Relaxed structures: Sr4PdZn3

In Sr4PdZn3, one Zn atom in 12 (site 3 of 3) was replaced by Al, Ga or Au. All runs used one cell of 32 atoms, in which the atoms and the lattice relaxed.

Al substituting for Zn (site 3 of 3) in Sr4PdZn3 (Pmm2), 1 in 12, relaxed in r2SCAN:
{"group": "Fmm2", "cell": {"a": 9.092, "b": 18.162, "c": 23.63}, "sites": [["Al", "4a", 0, 0, 0.3319], ["Pd", "16e", 0.2496, 0.1255, 0.0225], ["Sr", "4a", 0, 0, 0.4793], ["Sr", "4a", 0, 0, 0.9792], ["Sr", "8b", 0.25, 0.25, 0.116], ["Sr", "8c", 0, 0.1244, 0.7275], ["Sr", "8c", 0, 0.1256, 0.2276], ["Sr", "8c", 0, 0.2497, 0.9797], ["Sr", "8d", 0.2498, 0, 0.6155], ["Sr", "16e", 0.2493, 0.1265, 0.8749], ["Zn", "4a", 0, 0, 0.8281], ["Zn", "8b", 0.25, 0.25, 0.2722], ["Zn", "8c", 0, 0.1247, 0.0757], ["Zn", "8c", 0, 0.1252, 0.5758], ["Zn", "8c", 0, 0.2495, 0.8274], ["Zn", "8d", 0.248, 0, 0.2728]]}

Al substituting for Zn (site 3 of 3) in Sr4PdZn3 (Pmm2), 1 in 12, relaxed in PBEsol:
{"group": "Fmm2", "cell": {"a": 8.973, "b": 17.782, "c": 23.415}, "sites": [["Al", "4a", 0, 0, 0.1682], ["Pd", "16e", 0.2497, 0.1254, 0.4785], ["Sr", "4a", 0, 0, 0.0206], ["Sr", "4a", 0, 0, 0.5205], ["Sr", "8b", 0.25, 0.25, 0.384], ["Sr", "8c", 0, 0.1249, 0.7728], ["Sr", "8c", 0, 0.1258, 0.2732], ["Sr", "8c", 0, 0.2499, 0.0202], ["Sr", "8d", 0.2497, 0, 0.8842], ["Sr", "16e", 0.2483, 0.1264, 0.6244], ["Zn", "4a", 0, 0, 0.6716], ["Zn", "8b", 0.25, 0.25, 0.2284], ["Zn", "8c", 0, 0.1248, 0.4235], ["Zn", "8c", 0, 0.125, 0.9233], ["Zn", "8c", 0, 0.2494, 0.1717], ["Zn", "8d", 0.2485, 0, 0.2283]]}

Ga substituting for Zn (site 3 of 3) in Sr4PdZn3 (Pmm2), 1 in 12, relaxed in r2SCAN:
{"group": "Fmm2", "cell": {"a": 9.081, "b": 18.18, "c": 23.497}, "sites": [["Ga", "4a", 0, 0, 0.1671], ["Pd", "16e", 0.2497, 0.1256, 0.4778], ["Sr", "4a", 0, 0, 0.0217], ["Sr", "4a", 0, 0, 0.5211], ["Sr", "8b", 0.25, 0.25, 0.3834], ["Sr", "8c", 0, 0.1239, 0.7724], ["Sr", "8c", 0, 0.1241, 0.271], ["Sr", "8c", 0, 0.2489, 0.5208], ["Sr", "8d", 0.2495, 0, 0.8846], ["Sr", "16e", 0.2476, 0.1252, 0.1255], ["Zn", "4a", 0, 0, 0.6717], ["Zn", "8b", 0.25, 0.25, 0.2275], ["Zn", "8c", 0, 0.1247, 0.4241], ["Zn", "8c", 0, 0.1253, 0.9246], ["Zn", "8c", 0, 0.2483, 0.6727], ["Zn", "8d", 0.2473, 0, 0.2272]]}

Ga substituting for Zn (site 3 of 3) in Sr4PdZn3 (Pmm2), 1 in 12, relaxed in PBEsol:
{"group": "Fmm2", "cell": {"a": 8.963, "b": 17.794, "c": 23.306}, "sites": [["Ga", "4a", 0, 0, 0.3326], ["Pd", "16e", 0.2497, 0.1254, 0.0212], ["Sr", "4a", 0, 0, 0.4785], ["Sr", "4a", 0, 0, 0.9791], ["Sr", "8b", 0.25, 0.25, 0.1164], ["Sr", "8c", 0, 0.1244, 0.7272], ["Sr", "8c", 0, 0.1246, 0.2281], ["Sr", "8c", 0, 0.2493, 0.9793], ["Sr", "8d", 0.2495, 0, 0.6157], ["Sr", "16e", 0.2486, 0.1253, 0.3752], ["Zn", "4a", 0, 0, 0.8286], ["Zn", "8b", 0.25, 0.25, 0.2718], ["Zn", "8c", 0, 0.1247, 0.0767], ["Zn", "8c", 0, 0.1252, 0.5764], ["Zn", "8c", 0, 0.2492, 0.8283], ["Zn", "8d", 0.2478, 0, 0.272]]}

Au substituting for Zn (site 3 of 3) in Sr4PdZn3 (Pmm2), 1 in 12, relaxed in r2SCAN:
{"group": "Fmm2", "cell": {"a": 9.099, "b": 18.131, "c": 23.407}, "sites": [["Au", "4a", 0, 0, 0.9188], ["Pd", "16e", 0.2499, 0.1251, 0.7283], ["Sr", "4a", 0, 0, 0.2711], ["Sr", "4a", 0, 0, 0.7722], ["Sr", "8b", 0.25, 0.25, 0.1335], ["Sr", "8c", 0, 0.1233, 0.0203], ["Sr", "8c", 0, 0.1252, 0.5221], ["Sr", "8c", 0, 0.249, 0.2713], ["Sr", "8d", 0.2499, 0, 0.6342], ["Sr", "16e", 0.2466, 0.1235, 0.8755], ["Zn", "4a", 0, 0, 0.4209], ["Zn", "8b", 0.25, 0.25, 0.4767], ["Zn", "8c", 0, 0.125, 0.1738], ["Zn", "8c", 0, 0.1253, 0.6746], ["Zn", "8c", 0, 0.2486, 0.4215], ["Zn", "8d", 0.2455, 0, 0.4788]]}

Au substituting for Zn (site 3 of 3) in Sr4PdZn3 (Pmm2), 1 in 12, relaxed in PBEsol:
{"group": "Fmm2", "cell": {"a": 8.985, "b": 17.757, "c": 23.202}, "sites": [["Au", "4a", 0, 0, 0.1686], ["Pd", "16e", 0.2499, 0.1251, 0.479], ["Sr", "4a", 0, 0, 0.022], ["Sr", "4a", 0, 0, 0.521], ["Sr", "8b", 0.25, 0.25, 0.3834], ["Sr", "8c", 0, 0.1235, 0.2708], ["Sr", "8c", 0, 0.1251, 0.7726], ["Sr", "8c", 0, 0.249, 0.5211], ["Sr", "8d", 0.2492, 0, 0.884], ["Sr", "16e", 0.2461, 0.1236, 0.125], ["Zn", "4a", 0, 0, 0.6704], ["Zn", "8b", 0.25, 0.25, 0.2279], ["Zn", "8c", 0, 0.1249, 0.4229], ["Zn", "8c", 0, 0.1253, 0.9238], ["Zn", "8c", 0, 0.2482, 0.6709], ["Zn", "8d", 0.2462, 0, 0.7294]]}
